Relaxed structures: Bi2MnFeO6

In Bi2MnFeO6, every Bi atom was replaced by Sc, In or Sb. Each began in the structure of Bi2MnFeO6, and the atoms and the lattice relaxed within its symmetry.

Bi2MnFeO6 (R3), spin-polarized, unstable to distortion according to a learned potential, relaxed in PBE (VASP):
{"group": "R3", "cell": {"a": 5.575, "c": 13.72}, "sites": [["Bi", "3a", 0, 0, 0.4924], ["Bi", "3a", 0, 0, 0.9965], ["Fe", "3a", 0, 0, 0.22], ["Mn", "3a", 0, 0, 0.7131], ["O", "9b", 0.1016, 0.7655, 0.7868], ["O", "9b", 0.1111, 0.357, 0.2905]]}

Sb2MnFeO6 (R3), spin-polarized, not the ground state, unstable to distortion according to a learned potential, relaxed in PBE (VASP):
{"group": "R3", "cell": {"a": 5.629, "c": 14.293}, "sites": [["Fe", "3a", 0, 0, 0.7766], ["Mn", "3a", 0, 0, 0.2878], ["O", "9b", 0.0096, 0.5191, 0.5538], ["O", "9b", 0.0282, 0.4995, 0.0512], ["Sb", "3a", 0, 0, 0.4862], ["Sb", "3a", 0, 0, 0.9805]]}

In2MnFeO6 (R3), held on the lattice of Bi2MnFeO6, spin-polarized, relaxed in PBE (VASP):
{"group": "R3", "cell": {"a": 5.574, "c": 13.72}, "sites": [["Fe", "3a", 0, 0, 0.7769], ["In", "3a", 0, 0, 0.5023], ["In", "3a", 0, 0, 0.9963], ["Mn", "3a", 0, 0, 0.2867], ["O", "9b", 0.0039, 0.6231, 0.5494], ["O", "9b", 0.0293, 0.304, 0.3786]]}
